Relaxed structures: CeCuZn

In CeCuZn, every Ce atom was replaced by Y, La or Gd. Each began in the structure of CeCuZn, and the atoms and the lattice relaxed within its symmetry.

CeCuZn (Imm2), spin-polarized, relaxed in PBE (VASP):
{"group": "Imm2", "cell": {"a": 4.518, "b": 6.701, "c": 7.792}, "sites": [["Ce", "2a", 0, 0, 0.0158], ["Ce", "2b", 0, 0.5, 0.984], ["Cu", "4d", 0, 0.2233, 0.6664], ["Zn", "4d", 0, 0.2773, 0.3337]]}

CeCuZn (Imm2), spin-polarized, relaxed in SCAN (GPAW):
{"group": "Imm2", "cell": {"a": 4.41, "b": 6.912, "c": 7.495}, "sites": [["Ce", "2a", 0, 0, 0.0285], ["Ce", "2b", 0, 0.5, 0.9727], ["Cu", "4d", 0, 0.2087, 0.6656], ["Zn", "4d", 0, 0.2988, 0.3338]]}

LaCuZn (Imm2), relaxed in PBE+D3(BJ) (CP2K):
{"group": "Imm2", "cell": {"a": 4.531, "b": 7.29, "c": 7.459}, "sites": [["Cu", "4d", 0, 0.1884, 0.6652], ["La", "2a", 0, 0, 0.0452], ["La", "2b", 0, 0.5, 0.9543], ["Zn", "4d", 0, 0.3115, 0.335]]}

GdCuZn (Imm2), spin-polarized, relaxed in PBE (VASP):
{"group": "Imm2", "cell": {"a": 4.44, "b": 7.054, "c": 7.475}, "sites": [["Cu", "4d", 0, 0.1996, 0.6662], ["Gd", "2a", 0, 0, 0.0397], ["Gd", "2b", 0, 0.5, 0.9599], ["Zn", "4d", 0, 0.3007, 0.3341]]}

LaCuZn (Imm2), held on the lattice of CeCuZn, relaxed in PBE (VASP):
{"group": "Imm2", "cell": {"a": 4.518, "b": 6.704, "c": 7.79}, "sites": [["Cu", "4d", 0, 0.2956, 0.6661], ["La", "2a", 0, 0, 0.9672], ["La", "2b", 0, 0.5, 0.0331], ["Zn", "4d", 0, 0.2044, 0.3337]]}
